Relaxed structures from a DFT study of Ba on Al's site in Al2O3 (R-3c); Ba relaxed off the site

They can include metastable forms, forms that only their symmetry keeps from distorting, and reference structures, such as a clean host or a free molecule. Many lattices were held, and may come from another functional.

A supercell with the defect (31 Al, 1 Ba and 48 O atoms, charge -1), relaxed in r2SCAN:
80
Lattice="-4.7539 -8.2341 0 -9.5079 0 0 -4.7539 -2.7447 -8.6536" pbc="T T T"
Al -14.263 -8.234 -8.418
Al -9.507 -8.125 -8.436
Al -11.792 -4.173 -8.437
Al -7.226 -4.169 -8.436
O -8.331 -9.129 -7.589
O -11.146 -8.381 -7.559
O -8.744 -6.67 -7.591
O -10.915 -5.56 -7.592
O -6.183 -5.461 -7.559
O -13.247 -4.691 -7.589
O -8.866 -4.234 -7.591
O -11.197 -2.622 -7.559
O -6.946 -2.648 -7.59
O -13.472 -9.545 -7.537
O -15.794 -8.263 -7.538
O -13.524 -6.893 -7.537
Ba -4.755 -2.746 -7.328
Al -11.886 -6.883 -6.729
Al -7.112 -6.851 -6.729
Al -9.528 -2.733 -6.729
Al -9.509 -5.489 -6.255
Al -16.613 -9.551 -6.206
Al -11.947 -9.61 -6.206
Al -14.229 -5.541 -6.206
O -14.984 -9.713 -5.369
O -12.622 -8.121 -5.37
O -7.846 -8.085 -5.361
O -15.182 -6.871 -5.369
O -10.42 -6.867 -5.409
O -12.588 -5.634 -5.361
O -7.859 -5.591 -5.409
O -10.247 -4.012 -5.409
O -8.093 -2.752 -5.361
O -10.357 -9.662 -5.285
O -5.472 -4.139 -5.286
O -12.697 -2.67 -5.285
Al -14.263 -8.234 -4.552
Al -9.522 -8.24 -4.564
Al -11.884 -4.104 -4.565
Al -7.121 -4.126 -4.564
Al -4.755 -2.745 -4.199
Al -11.883 -6.856 -4.075
Al -7.138 -6.862 -4.075
Al -9.505 -2.75 -4.075
O -8.798 -6.962 -3.252
O -11.14 -5.365 -3.253
O -8.587 -4.138 -3.253
O -10.998 -8.204 -3.187
O -6.206 -8.235 -3.221
O -13.538 -6.976 -3.22
O -6.412 -5.42 -3.187
O -3.815 -4.095 -3.249
O -6.393 -2.882 -3.249
O -11.116 -2.839 -3.186
O -8.782 -1.254 -3.221
O -4.055 -1.254 -3.249
Al -9.509 -5.489 -2.409
Al -4.726 -5.469 -2.424
Al -7.128 -1.407 -2.424
Al -2.409 -1.358 -2.424
Al -9.536 -8.231 -1.953
Al -11.87 -4.094 -1.953
Al -7.12 -4.142 -1.953
Al -14.262 -8.234 -1.925
O -7.901 -8.352 -1.157
O -12.79 -5.451 -1.157
O -7.835 -2.668 -1.158
O -10.24 -6.743 -1.092
O -8.058 -5.496 -1.092
O -10.228 -4.232 -1.092
O -5.473 -4.228 -1.09
O -3.112 -2.627 -1.09
O -5.678 -1.381 -1.09
O -12.638 -8.335 -1.004
O -5.481 -6.78 -1.004
O -10.406 -1.357 -1.004
Al -7.228 -6.877 -0.233
Al -11.851 -6.77 -0.232
Al -9.446 -2.822 -0.232
Al -4.754 -2.745 -0.243

A supercell with the defect (63 Al, 1 Ba and 96 O atoms, charge -1), relaxed in r2SCAN:
160
Lattice="9.5079 -5.4894 -4.3268 0 10.9788 -4.3268 9.5079 5.4894 4.3268" pbc="T T T"
Ba 9.508 5.489 -7.342
Al 9.53 2.701 -6.203
Al 7.082 6.865 -6.203
Al 11.912 6.903 -6.203
O 8.782 -1.465 -5.413
O 8.571 1.352 -5.401
O 11.185 2.603 -5.375
O 6.169 5.48 -5.375
O 13.559 6.747 -5.401
O 15.893 8.338 -5.413
O 6.393 8.369 -5.401
O 11.169 8.385 -5.375
O 3.848 9.595 -5.413
O 8.784 4.102 -5.287
O 11.071 5.557 -5.287
O 8.668 6.81 -5.287
Al 9.523 0.036 -4.563
Al 7.138 4.103 -4.551
Al 11.893 4.13 -4.551
Al 4.778 8.203 -4.563
Al 9.492 8.235 -4.551
Al 14.223 8.229 -4.563
Al 9.508 5.489 -4.186
Al 9.512 -2.623 -4.111
Al 7.125 1.37 -4.078
Al 11.896 1.379 -4.089
Al 4.754 5.476 -4.089
Al 14.266 5.486 -4.078
Al 2.48 9.543 -4.111
Al 16.532 9.549 -4.111
Al 7.132 9.612 -4.078
Al 11.873 9.613 -4.089
O 10.709 -3.629 -3.266
O 10.237 -1.165 -3.255
O 12.812 0.006 -3.252
O 3.107 5.37 -3.252
O 3.38 8.185 -3.255
O 1.01 9.008 -3.266
O 14.906 9.449 -3.255
O 12.605 11.093 -3.252
O 16.804 11.089 -3.266
O 7.863 -2.872 -3.24
O 5.479 -1.234 -3.247
O 8.043 0.001 -3.242
O 5.476 1.266 -3.246
O 10.233 1.297 -3.249
O 7.836 2.827 -3.2
O 12.622 2.86 -3.241
O 5.674 4.108 -3.24
O 10.444 4.132 -3.227
O 15.182 4.109 -3.247
O 7.865 5.358 -3.227
O 12.65 5.373 -3.2
O 17.345 5.362 -3.247
O 5.515 6.957 -3.249
O 10.215 6.978 -3.227
O 14.993 6.965 -3.242
O 12.776 8.213 -3.249
O 17.571 8.246 -3.24
O 8.038 8.269 -3.2
O 5.487 9.502 -3.242
O 10.228 9.501 -3.24
O 3.088 11.094 -3.24
O 7.866 11.093 -3.247
O 5.699 12.34 -3.247
Al 7.133 -1.375 -2.399
Al 11.893 -1.381 -2.419
Al 4.756 2.749 -2.408
Al 14.257 2.744 -2.408
Al 9.509 2.77 -2.412
Al 7.152 6.848 -2.412
Al 11.862 6.85 -2.412
Al 2.365 6.859 -2.419
Al 16.639 6.865 -2.399
Al 4.751 10.978 -2.399
Al 9.511 10.975 -2.408
Al 14.265 10.99 -2.419
Al 14.237 0.005 -1.952
Al 2.393 4.136 -1.952
Al 11.893 12.327 -1.952
Al 4.76 0.001 -1.929
Al 9.511 0.02 -1.923
Al 7.139 4.118 -1.926
Al 11.879 4.124 -1.926
Al 16.634 4.121 -1.929
Al 4.769 8.221 -1.923
Al 9.505 8.226 -1.926
Al 14.243 8.227 -1.923
Al 7.129 12.345 -1.929
O 15.87 -0.113 -1.154
O 1.474 2.781 -1.154
O 11.179 13.801 -1.154
O 8.587 -1.358 -1.08
O 13.338 -1.355 -1.074
O 6.403 -0.105 -1.082
O 11.156 -0.094 -1.089
O 4.052 1.49 -1.089
O 8.783 1.489 -1.073
O 13.518 1.496 -1.107
O 6.228 2.744 -1.073
O 10.958 2.755 -1.08
O 15.699 2.765 -1.089
O 4.044 4.013 -1.107
O 8.78 4.007 -1.067
O 13.525 4.022 -1.073
O 1.665 5.594 -1.074
O 6.414 5.6 -1.08
O 11.155 5.6 -1.067
O 15.905 5.598 -1.082
O 3.848 6.854 -1.089
O 8.588 6.861 -1.067
O 13.334 6.862 -1.073
O 6.406 8.117 -1.073
O 11.15 8.113 -1.08
O 15.898 8.116 -1.08
O 4.038 9.71 -1.08
O 8.77 9.702 -1.073
O 13.519 9.709 -1.089
O 6.215 10.975 -1.082
O 10.961 10.959 -1.107
O 8.772 12.214 -1.089
O 13.52 12.229 -1.074
O 1.633 -0.099 -1.017
O 18.285 1.464 -1.017
O 8.605 15.103 -1.017
Al 11.878 1.377 -0.256
Al 4.761 5.492 -0.256
Al 11.883 9.598 -0.256
Al 7.145 1.364 -0.241
Al 16.518 1.379 -0.233
Al 2.442 1.473 -0.233
Al 9.508 5.489 -0.244
Al 14.262 5.506 -0.241
Al 7.117 9.598 -0.241
Al 9.563 13.616 -0.233
Al 9.509 2.744 0.239
Al 4.83 2.767 0.234
Al 14.204 2.8 0.234
Al 7.13 6.861 0.239
Al 11.885 6.863 0.239
Al 9.489 10.902 0.234
O 10.418 1.363 1.066
O 15.032 1.496 1.114
O 7.867 2.645 1.101
O 12.576 2.649 1.051
O 3.288 2.702 1.114
O 10.226 4.233 1.094
O 5.514 4.253 1.051
O 8.061 5.495 1.094
O 12.792 5.49 1.101
O 10.236 6.739 1.094
O 5.479 6.765 1.066
O 7.865 8.333 1.101
O 12.627 8.341 1.066
O 10.434 9.566 1.051
O 10.204 12.27 1.114
Al 7.126 4.136 1.919
Al 11.871 4.104 1.919
Al 9.526 8.229 1.919
Al 9.508 5.489 2.39

A supercell with the defect (31 Al, 1 Ba and 48 O atoms, charge -1), relaxed in HSE06:
80
Lattice="-4.7509 -8.2288 0 -9.5018 0 0 -4.7509 -2.7429 -8.6486" pbc="T T T"
Al -14.254 -8.229 -8.415
Al -9.501 -8.12 -8.434
Al -11.783 -4.169 -8.435
Al -7.221 -4.167 -8.435
O -8.326 -9.125 -7.59
O -11.138 -8.375 -7.558
O -8.738 -6.666 -7.591
O -10.908 -5.557 -7.591
O -6.179 -5.457 -7.558
O -13.239 -4.686 -7.589
O -8.86 -4.231 -7.59
O -11.189 -2.621 -7.558
O -6.938 -2.645 -7.591
O -13.462 -9.539 -7.536
O -15.785 -8.258 -7.537
O -13.515 -6.887 -7.536
Ba -4.751 -2.744 -7.325
Al -11.879 -6.878 -6.731
Al -7.108 -6.848 -6.73
Al -9.52 -2.731 -6.73
Al -9.502 -5.486 -6.254
Al -11.939 -9.603 -6.206
Al -16.601 -9.546 -6.205
Al -14.22 -5.538 -6.206
O -14.974 -9.707 -5.369
O -12.614 -8.116 -5.369
O -7.84 -8.08 -5.362
O -15.172 -6.866 -5.369
O -10.414 -6.863 -5.409
O -12.579 -5.631 -5.362
O -7.853 -5.588 -5.409
O -10.24 -4.009 -5.41
O -8.088 -2.75 -5.361
O -10.349 -9.657 -5.289
O -5.468 -4.135 -5.289
O -12.69 -2.669 -5.289
Al -14.253 -8.229 -4.553
Al -9.516 -8.235 -4.567
Al -11.876 -4.101 -4.567
Al -7.115 -4.124 -4.567
Al -4.751 -2.743 -4.202
Al -11.875 -6.851 -4.076
Al -7.134 -6.858 -4.076
Al -9.498 -2.748 -4.076
O -8.793 -6.958 -3.254
O -11.133 -5.361 -3.255
O -8.581 -4.135 -3.255
O -3.812 -4.092 -3.252
O -6.388 -2.881 -3.252
O -4.053 -1.253 -3.252
O -10.991 -8.2 -3.189
O -6.201 -8.229 -3.222
O -13.528 -6.971 -3.221
O -6.407 -5.417 -3.189
O -11.108 -2.836 -3.188
O -8.776 -1.253 -3.222
Al -9.502 -5.486 -2.412
Al -4.721 -5.465 -2.428
Al -7.123 -1.407 -2.428
Al -2.409 -1.356 -2.428
Al -9.53 -8.225 -1.955
Al -11.861 -4.091 -1.955
Al -7.115 -4.14 -1.955
Al -14.253 -8.229 -1.925
O -7.896 -8.347 -1.161
O -12.781 -5.447 -1.161
O -7.829 -2.667 -1.162
O -10.234 -6.739 -1.095
O -8.053 -5.493 -1.095
O -10.22 -4.228 -1.095
O -5.469 -4.226 -1.094
O -3.109 -2.625 -1.093
O -5.675 -1.38 -1.093
O -12.631 -8.33 -1.004
O -5.476 -6.776 -1.005
O -10.398 -1.355 -1.004
Al -7.223 -6.873 -0.237
Al -11.844 -6.766 -0.237
Al -9.439 -2.819 -0.237
Al -4.751 -2.743 -0.248

A supercell with the defect (31 Al, 1 Ba and 48 O atoms, charge -1), relaxed in PBEsol:
80
Lattice="-4.7727 -8.2666 0 -9.5455 0 0 -4.7727 -2.7555 -8.6721" pbc="T T T"
Al -9.547 -8.159 -8.454
Al -11.838 -4.186 -8.455
Al -7.251 -4.187 -8.455
Al -14.319 -8.267 -8.44
O -13.519 -9.581 -7.557
O -8.367 -9.166 -7.601
O -11.192 -8.415 -7.58
O -15.858 -8.302 -7.557
O -13.582 -6.916 -7.557
O -8.779 -6.695 -7.612
O -10.957 -5.582 -7.613
O -6.205 -5.484 -7.58
O -13.298 -4.706 -7.6
O -8.901 -4.251 -7.612
O -6.97 -2.659 -7.602
O -11.24 -2.629 -7.58
Ba -4.773 -2.757 -7.351
Al -11.935 -6.908 -6.751
Al -7.141 -6.882 -6.751
Al -9.562 -2.743 -6.751
Al -9.546 -5.511 -6.27
Al -16.679 -9.592 -6.22
Al -11.991 -9.647 -6.22
Al -14.287 -5.561 -6.22
O -15.042 -9.755 -5.384
O -12.67 -8.151 -5.385
O -7.875 -8.116 -5.375
O -15.244 -6.898 -5.384
O -10.463 -6.894 -5.425
O -12.637 -5.659 -5.375
O -7.888 -5.616 -5.425
O -10.286 -4.026 -5.426
O -8.127 -2.762 -5.375
O -10.393 -9.705 -5.307
O -5.492 -4.15 -5.308
O -12.753 -2.682 -5.307
Al -14.319 -8.267 -4.569
Al -9.56 -8.273 -4.583
Al -11.931 -4.12 -4.583
Al -7.147 -4.142 -4.583
Al -4.773 -2.755 -4.215
Al -11.929 -6.882 -4.085
Al -7.166 -6.889 -4.085
Al -9.542 -2.761 -4.085
O -8.834 -6.992 -3.263
O -11.185 -5.384 -3.264
O -8.618 -4.154 -3.264
O -3.829 -4.11 -3.262
O -6.417 -2.895 -3.261
O -4.072 -1.259 -3.262
O -6.228 -8.267 -3.23
O -11.039 -8.236 -3.198
O -13.591 -7.005 -3.23
O -6.438 -5.439 -3.198
O -11.16 -2.851 -3.197
O -8.818 -1.257 -3.231
Al -9.546 -5.511 -2.422
Al -4.745 -5.49 -2.437
Al -7.155 -1.412 -2.437
Al -2.419 -1.364 -2.437
Al -9.571 -8.263 -1.958
Al -7.149 -4.157 -1.958
Al -11.917 -4.112 -1.958
Al -14.318 -8.267 -1.928
O -7.929 -8.388 -1.16
O -12.844 -5.474 -1.161
O -7.865 -2.674 -1.163
O -10.279 -6.769 -1.099
O -8.091 -5.517 -1.098
O -10.267 -4.25 -1.098
O -5.494 -4.246 -1.099
O -3.123 -2.637 -1.098
O -5.701 -1.386 -1.098
O -12.688 -8.37 -1.006
O -5.501 -6.807 -1.006
O -10.447 -1.362 -1.006
Al -4.773 -2.756 -0.253
Al -7.255 -6.904 -0.237
Al -11.899 -6.798 -0.236
Al -9.483 -2.831 -0.236
